Relaxed structures: GaAl2PSb2

In GaAl2PSb2, every Sb atom was replaced by As or Bi. Each began in the structure of GaAl2PSb2, and the atoms and the lattice relaxed within its symmetry.

GaAl2PSb2 (Imm2), relaxed in LDA (GPAW):
{"group": "Imm2", "cell": {"a": 4.151, "b": 12.432, "c": 5.856}, "sites": [["Al", "4d", 0, 0.3474, 0.0161], ["Ga", "2a", 0, 0, 0.9709], ["P", "2b", 0, 0.5, 0.2532], ["Sb", "4d", 0, 0.1648, 0.2468]]}

GaAl2PSb2 (Imm2), relaxed in TM (VASP):
{"group": "Imm2", "cell": {"a": 4.176, "b": 12.522, "c": 5.882}, "sites": [["Al", "4d", 0, 0.3482, 0.0173], ["Ga", "2a", 0, 0, 0.9685], ["P", "2b", 0, 0.5, 0.2539], ["Sb", "4d", 0, 0.1648, 0.2465]]}

GaAl2PAs2 (Imm2), relaxed in TM (VASP):
{"group": "Imm2", "cell": {"a": 3.948, "b": 11.835, "c": 5.58}, "sites": [["Al", "4d", 0, 0.338, 0.0052], ["As", "4d", 0, 0.1662, 0.2495], ["Ga", "2a", 0, 0, 0.9897], ["P", "2b", 0, 0.5, 0.2509]]}

GaAl2PBi2 (Imm2), relaxed in LDA (GPAW):
{"group": "Imm2", "cell": {"a": 4.238, "b": 12.686, "c": 5.975}, "sites": [["Al", "4d", 0, 0.3515, 0.0195], ["Bi", "4d", 0, 0.1652, 0.246], ["Ga", "2a", 0, 0, 0.9643], ["P", "2b", 0, 0.5, 0.2547]]}

GaAl2PBi2 (Imm2), relaxed in r2SCAN (VASP):
{"group": "Imm2", "cell": {"a": 4.28, "b": 12.83, "c": 6.041}, "sites": [["Al", "4d", 0, 0.3516, 0.0203], ["Bi", "4d", 0, 0.1653, 0.247], ["Ga", "2a", 0, 0, 0.9627], ["P", "2b", 0, 0.5, 0.2528]]}

GaAl2PBi2 (Imm2), relaxed in TM (VASP):
{"group": "Imm2", "cell": {"a": 4.256, "b": 12.77, "c": 6.013}, "sites": [["Al", "4d", 0, 0.3526, 0.0207], ["Bi", "4d", 0, 0.1655, 0.2458], ["Ga", "2a", 0, 0, 0.9614], ["P", "2b", 0, 0.5, 0.2556]]}

GaAl2PBi2 (Imm2), held on the lattice of GaAl2PSb2, relaxed in PBEsol (Quantum ESPRESSO):
{"group": "Imm2", "cell": {"a": 4.182, "b": 12.539, "c": 5.905}, "sites": [["Al", "4d", 0, 0.3524, 0.0203], ["Bi", "4d", 0, 0.1656, 0.2449], ["Ga", "2a", 0, 0, 0.9611], ["P", "2b", 0, 0.5, 0.2584]]}

GaAl2PBi2 (Imm2), held on the lattice of GaAl2PSb2, relaxed in LDA (GPAW):
{"group": "Imm2", "cell": {"a": 4.151, "b": 12.432, "c": 5.856}, "sites": [["Al", "4d", 0, 0.3517, 0.0195], ["Bi", "4d", 0, 0.1655, 0.2451], ["Ga", "2a", 0, 0, 0.9637], ["P", "2b", 0, 0.5, 0.257]]}

GaAl2PBi2 (Imm2), held on the lattice of GaAl2PSb2, relaxed in r2SCAN (VASP):
{"group": "Imm2", "cell": {"a": 4.198, "b": 12.581, "c": 5.924}, "sites": [["Al", "4d", 0, 0.3517, 0.0201], ["Bi", "4d", 0, 0.1655, 0.2461], ["Ga", "2a", 0, 0, 0.9621], ["P", "2b", 0, 0.5, 0.2554]]}

GaAl2PBi2 (Imm2), held on the lattice of GaAl2PSb2, relaxed in TM (VASP):
{"group": "Imm2", "cell": {"a": 4.176, "b": 12.521, "c": 5.882}, "sites": [["Al", "4d", 0, 0.3535, 0.0195], ["Bi", "4d", 0, 0.1664, 0.2443], ["Ga", "2a", 0, 0, 0.963], ["P", "2b", 0, 0.5, 0.2593]]}
